Relaxed structures: CdHgSeTe

In CdHgSeTe, one Cd atom in 8 was replaced by Al or Zn. All runs used one cell of 32 atoms, in which the atoms and the lattice relaxed.

CdHgSeTe (P-4m2), relaxed in r2SCAN+SOC (our DFT code):
{"group": "P-4m2", "cell": {"a": 4.503, "c": 12.642}, "sites": [["Cd", "2g", 0, 0.5, 0.8661], ["Hg", "2g", 0, 0.5, 0.367], ["Se", "2f", 0.5, 0.5, 0.2491], ["Te", "1a", 0, 0, 0], ["Te", "1d", 0, 0, 0.5]]}

CdHgSeTe (P-4m2), relaxed in HISS (our DFT code):
{"group": "P-4m2", "cell": {"a": 4.478, "c": 12.606}, "sites": [["Cd", "2g", 0, 0.5, 0.8664], ["Hg", "2g", 0, 0.5, 0.3674], ["Se", "2f", 0.5, 0.5, 0.2494], ["Te", "1a", 0, 0, 0], ["Te", "1d", 0, 0, 0.5]]}

CdHgSeTe (P-4m2), relaxed in optB88-vdW (CP2K):
{"group": "P-4m2", "cell": {"a": 4.582, "c": 12.88}, "sites": [["Cd", "2g", 0, 0.5, 0.8676], ["Hg", "2g", 0, 0.5, 0.3648], ["Se", "2f", 0.5, 0.5, 0.2461], ["Te", "1a", 0, 0, 0], ["Te", "1d", 0, 0, 0.5]]}

Al substituting for Cd in CdHgSeTe (P-4m2), 1 in 8, relaxed in r2SCAN (our DFT code):
32
Lattice="0 9.0146 0 -9.014 0 0 4.507 4.5073 12.658" pbc="T T T"
Te 0 4.506 0.01
Te 0 9.016 0.01
Cd -6.743 4.58 1.683
Cd -2.271 4.58 1.683
Cd -6.743 8.942 1.683
Cd -2.271 8.942 1.683
Se -6.681 2.254 3.019
Se -2.333 2.254 3.019
Se -6.721 6.761 3.202
Se -2.293 6.761 3.202
Hg 0 2.254 4.377
Hg -4.507 2.254 4.63
Hg 0 6.761 4.693
Hg -4.507 6.761 4.818
Te 0 4.426 6.256
Te 0 9.096 6.256
Te -4.507 4.441 6.436
Te -4.507 9.081 6.436
Hg -2.174 4.537 8.016
Hg 2.174 4.537 8.016
Hg -2.174 8.985 8.016
Hg 2.174 8.985 8.016
Se -2.251 6.761 9.549
Se 2.251 6.761 9.549
Se -2.064 11.268 9.649
Se 2.064 11.268 9.649
Cd 0 6.761 10.947
Al 0 11.268 10.948
Cd -4.507 6.761 10.978
Cd -4.507 11.268 11.017
Te 0 9.141 12.543
Te 0 13.396 12.543

Al substituting for Cd in CdHgSeTe (P-4m2), 1 in 8, relaxed in PBEsol (our DFT code):
32
Lattice="0 8.9207 0 -8.9435 0 0 4.4718 4.4603 12.5362" pbc="T T T"
Te 0 0.007 0.012
Te 0 4.453 0.012
Cd -6.694 4.525 1.663
Cd -2.25 4.525 1.663
Cd -6.694 8.856 1.663
Cd -2.25 8.856 1.663
Se -6.645 2.23 3.011
Se -2.299 2.23 3.011
Se -6.667 6.69 3.169
Se -2.277 6.69 3.169
Hg 0 2.23 4.389
Hg -4.472 2.23 4.577
Hg 0 6.691 4.613
Hg -4.472 6.69 4.756
Te 0 4.398 6.207
Te 0 8.983 6.207
Te -4.472 4.395 6.368
Te -4.472 8.986 6.368
Hg -2.167 4.477 7.942
Hg 2.167 4.477 7.942
Hg -2.167 8.904 7.942
Hg 2.167 8.904 7.942
Se -2.235 6.691 9.446
Se 2.235 6.691 9.446
Se -2.075 11.151 9.54
Se 2.075 11.151 9.54
Cd 0 6.69 10.834
Al 0 11.151 10.84
Cd -4.472 6.691 10.866
Cd -4.472 11.151 10.912
Te 0 9.029 12.434
Te 0 13.273 12.434

Al substituting for Cd in CdHgSeTe (P-4m2), 1 in 8, relaxed in r2SCAN+SOC (our DFT code):
32
Lattice="0 8.9985 0 -9.0012 0 0 4.5006 4.4993 12.6251" pbc="T T T"
Te 0 4.497 0.01
Te 0 9.001 0.01
Cd -6.735 4.568 1.686
Cd -2.267 4.568 1.686
Cd -6.735 8.929 1.686
Cd -2.267 8.929 1.686
Se -6.676 2.25 3.031
Se -2.325 2.25 3.031
Se -6.711 6.749 3.204
Se -2.29 6.749 3.204
Hg 0 2.25 4.389
Hg -4.501 2.25 4.624
Hg 0 6.749 4.677
Hg -4.501 6.749 4.805
Te 0 4.425 6.243
Te 0 9.072 6.243
Te -4.501 4.435 6.417
Te -4.501 9.063 6.417
Hg -2.174 4.526 7.989
Hg 2.174 4.526 7.989
Hg -2.174 8.972 7.989
Hg 2.174 8.972 7.989
Se -2.248 6.749 9.508
Se 2.248 6.749 9.508
Se -2.064 11.248 9.61
Se 2.064 11.248 9.61
Cd -4.501 6.749 10.941
Cd 0 6.749 10.909
Al 0 11.248 10.912
Cd -4.501 11.248 10.98
Te 0 9.122 12.51
Te 0 13.374 12.51

Al substituting for Cd in CdHgSeTe (P-4m2), 1 in 8, relaxed in HSE06 (our DFT code):
32
Lattice="0 9.0112 0 -9.0048 0 0 4.5024 4.5056 12.682" pbc="T T T"
Te 0 0.011 0.008
Te 0 4.495 0.008
Cd -6.739 4.565 1.686
Cd -2.266 4.565 1.686
Cd -6.739 8.952 1.686
Cd -2.266 8.952 1.686
Se -6.693 2.253 3.054
Se -2.311 2.253 3.054
Se -6.717 6.758 3.199
Se -2.288 6.758 3.199
Hg 0 2.253 4.467
Hg -4.502 2.253 4.641
Hg 0 6.758 4.678
Hg -4.502 6.758 4.805
Te 0 4.45 6.282
Te 0 9.066 6.282
Te -4.502 4.447 6.433
Te -4.502 9.07 6.433
Hg -2.185 4.526 8.029
Hg 2.185 4.526 8.029
Hg -2.185 8.99 8.029
Hg 2.185 8.99 8.029
Se -2.248 6.758 9.548
Se 2.248 6.758 9.548
Se -2.066 11.264 9.661
Se 2.066 11.264 9.661
Cd -4.502 6.758 10.986
Cd 0 6.758 10.958
Al 0 11.264 10.968
Cd -4.502 11.264 11.059
Te 0 9.137 12.562
Te 0 13.391 12.562

Al substituting for Cd in CdHgSeTe (P-4m2), 1 in 8, relaxed in optB88-vdW (CP2K):
32
Lattice="0 9.1443 0 -9.1427 0 0 4.5714 4.5722 12.8755" pbc="T T T"
Te 0 0.007 0.012
Te 0 4.566 0.012
Cd -6.835 4.667 1.7
Cd -2.308 4.667 1.7
Cd -6.835 9.05 1.7
Cd -2.308 9.05 1.7
Se -6.736 2.286 3.023
Se -2.406 2.286 3.023
Se -6.831 6.858 3.26
Se -2.312 6.858 3.26
Hg 0 2.286 4.308
Hg -4.571 2.286 4.733
Hg 0 6.858 4.837
Hg -4.571 6.858 4.878
Te 0 4.433 6.34
Te 0 9.283 6.34
Te -4.571 4.512 6.566
Te -4.571 9.205 6.566
Hg -2.184 4.593 8.178
Hg 2.184 4.593 8.178
Hg -2.184 9.123 8.178
Hg 2.184 9.123 8.178
Se -2.277 6.858 9.731
Se 2.277 6.858 9.731
Se -2.086 11.43 9.839
Se 2.086 11.43 9.839
Al 0 11.43 11.147
Cd -4.571 6.858 11.167
Cd 0 6.858 11.156
Cd -4.571 11.43 11.222
Te 0 9.284 12.754
Te 0 13.576 12.754

Zn substituting for Cd in CdHgSeTe (P-4m2), 1 in 8, relaxed in r2SCAN (our DFT code):
32
Lattice="0 8.9921 0 -8.9731 0 0 4.4865 4.496 12.5967" pbc="T T T"
Te 0 0.008 0.003
Te 0 4.488 0.003
Cd -6.69 4.529 1.646
Cd -2.283 4.529 1.646
Cd -6.69 8.96 1.646
Cd -2.283 8.96 1.646
Se -6.695 2.248 3.063
Se -2.278 2.248 3.063
Se -6.701 6.744 3.144
Se -2.273 6.744 3.144
Hg 0 2.248 4.523
Hg -4.487 2.248 4.621
Hg 0 6.744 4.614
Hg -4.487 6.744 4.721
Te 0 4.47 6.264
Te 0 9.018 6.264
Te -4.487 4.461 6.363
Te -4.487 9.027 6.363
Hg -2.2 4.451 8.017
Hg 2.2 4.451 8.017
Hg -2.2 9.037 8.017
Hg 2.2 9.037 8.017
Se -2.236 6.744 9.459
Se 2.236 6.744 9.459
Se -2.122 11.24 9.587
Se 2.122 11.24 9.587
Cd -4.487 6.744 10.897
Cd 0 6.744 10.925
Cd -4.487 11.24 10.934
Zn 0 11.24 10.922
Te 0 9.095 12.484
Te 0 13.385 12.484

Zn substituting for Cd in CdHgSeTe (P-4m2), 1 in 8, relaxed in PBEsol (our DFT code):
32
Lattice="0 8.9087 0 -8.8879 0 0 4.4439 4.4543 12.503" pbc="T T T"
Te 0 0.008 0.005
Te 0 4.446 0.005
Cd -6.626 4.484 1.632
Cd -2.262 4.484 1.632
Cd -6.626 8.879 1.632
Cd -2.262 8.879 1.632
Se -6.634 2.227 3.044
Se -2.254 2.227 3.044
Se -6.639 6.682 3.119
Se -2.248 6.682 3.119
Hg 0 2.227 4.496
Hg -4.444 2.227 4.584
Hg 0 6.682 4.578
Hg -4.444 6.682 4.671
Te 0 4.431 6.222
Te 0 8.933 6.222
Te -4.444 4.423 6.31
Te -4.444 8.94 6.31
Hg -2.184 4.414 7.959
Hg 2.184 4.414 7.959
Hg -2.184 8.949 7.959
Hg 2.184 8.949 7.959
Se -2.214 6.682 9.392
Se 2.214 6.682 9.392
Se -2.109 11.136 9.51
Se 2.109 11.136 9.51
Cd -4.444 6.682 10.822
Zn 0 11.136 10.836
Cd 0 6.682 10.851
Cd -4.444 11.136 10.855
Te 0 9.011 12.393
Te 0 13.26 12.393

Zn substituting for Cd in CdHgSeTe (P-4m2), 1 in 8, relaxed in r2SCAN+SOC (our DFT code):
32
Lattice="0 8.974 0 -8.9538 0 0 4.4769 4.487 12.5828" pbc="T T T"
Te 0 0.007 0.004
Te 0 4.48 0.004
Cd -6.675 4.518 1.652
Cd -2.279 4.518 1.652
Cd -6.675 8.943 1.652
Cd -2.279 8.943 1.652
Se -6.681 2.243 3.075
Se -2.272 2.243 3.075
Se -6.687 6.73 3.153
Se -2.267 6.73 3.153
Hg 0 2.243 4.528
Hg -4.477 2.243 4.622
Hg 0 6.73 4.613
Hg -4.477 6.73 4.717
Te 0 4.463 6.259
Te 0 8.998 6.259
Te -4.477 4.453 6.354
Te -4.477 9.008 6.354
Hg -2.197 4.444 8.003
Hg 2.197 4.444 8.003
Hg -2.197 9.017 8.003
Hg 2.197 9.017 8.003
Se -2.231 6.73 9.436
Se 2.231 6.73 9.436
Se -2.118 11.217 9.561
Se 2.118 11.217 9.561
Cd -4.477 6.73 10.88
Cd 0 6.73 10.907
Cd -4.477 11.217 10.913
Zn 0 11.217 10.901
Te 0 9.077 12.47
Te 0 13.358 12.47

Zn substituting for Cd in CdHgSeTe (P-4m2), 1 in 8, relaxed in HSE06 (our DFT code):
32
Lattice="0 8.982 0 -8.9642 0 0 4.4821 4.491 12.6367" pbc="T T T"
Te 0 0.007 0.003
Te 0 4.484 0.003
Cd -6.687 4.518 1.655
Cd -2.277 4.518 1.655
Cd -6.687 8.955 1.655
Cd -2.277 8.955 1.655
Se -6.695 2.246 3.095
Se -2.269 2.246 3.095
Se -6.7 6.737 3.162
Se -2.264 6.737 3.162
Hg -4.482 2.246 4.641
Hg 0 2.246 4.566
Hg 0 6.737 4.636
Hg -4.482 6.737 4.721
Te 0 4.471 6.293
Te 0 9.002 6.293
Te -4.482 4.462 6.372
Te -4.482 9.011 6.372
Hg -2.207 4.455 8.031
Hg 2.207 4.455 8.031
Hg -2.207 9.018 8.031
Hg 2.207 9.018 8.031
Se -2.234 6.737 9.483
Se 2.234 6.737 9.483
Se -2.133 11.228 9.591
Se 2.133 11.228 9.591
Cd -4.482 6.737 10.936
Zn 0 11.228 10.946
Cd 0 6.737 10.963
Cd -4.482 11.228 10.969
Te 0 9.081 12.534
Te 0 13.374 12.534

Zn substituting for Cd in CdHgSeTe (P-4m2), 1 in 8, relaxed in HISS (our DFT code):
32
Lattice="0 8.9248 0 -8.9064 0 0 4.4532 4.4624 12.5492" pbc="T T T"
Te 0 0.006 0.003
Te 0 4.457 0.003
Cd -6.644 4.49 1.646
Cd -2.263 4.49 1.646
Cd -6.644 8.897 1.646
Cd -2.263 8.897 1.646
Se -6.651 2.231 3.077
Se -2.256 2.231 3.077
Se -6.655 6.694 3.145
Se -2.251 6.694 3.145
Hg 0 2.231 4.533
Hg -4.453 2.231 4.611
Hg 0 6.694 4.605
Hg -4.453 6.694 4.694
Te 0 4.442 6.248
Te 0 8.946 6.248
Te -4.453 4.433 6.33
Te -4.453 8.954 6.33
Hg -2.191 4.426 7.975
Hg 2.191 4.426 7.975
Hg -2.191 8.961 7.975
Hg 2.191 8.961 7.975
Se -2.22 6.694 9.413
Se 2.22 6.694 9.413
Se -2.117 11.156 9.521
Se 2.117 11.156 9.521
Cd -4.453 6.694 10.858
Cd 0 6.694 10.884
Cd -4.453 11.156 10.886
Zn 0 11.156 10.869
Te 0 9.023 12.446
Te 0 13.288 12.446

Zn substituting for Cd in CdHgSeTe (P-4m2), 1 in 8, relaxed in optB88-vdW (CP2K):
32
Lattice="0 9.1334 0 -9.1105 0 0 4.5552 4.5667 12.8249" pbc="T T T"
Te 0 0.011 0.003
Te 0 4.556 0.003
Cd -6.792 4.603 1.667
Cd -2.318 4.603 1.667
Cd -6.792 9.097 1.667
Cd -2.318 9.097 1.667
Se -6.793 2.283 3.091
Se -2.317 2.283 3.091
Se -6.803 6.85 3.181
Se -2.308 6.85 3.181
Hg 0 2.283 4.57
Hg -4.555 2.283 4.686
Hg 0 6.85 4.68
Hg -4.555 6.85 4.789
Te 0 4.535 6.374
Te 0 9.165 6.374
Te -4.555 4.53 6.48
Te -4.555 9.17 6.48
Hg -2.231 4.519 8.183
Hg 2.231 4.519 8.183
Hg -2.231 9.181 8.183
Hg 2.231 9.181 8.183
Se -2.268 6.85 9.65
Se 2.268 6.85 9.65
Se -2.158 11.417 9.785
Se 2.158 11.417 9.785
Cd -4.555 6.85 11.099
Cd 0 6.85 11.134
Cd -4.555 11.417 11.148
Zn 0 11.417 11.135
Te 0 9.235 12.714
Te 0 13.598 12.714
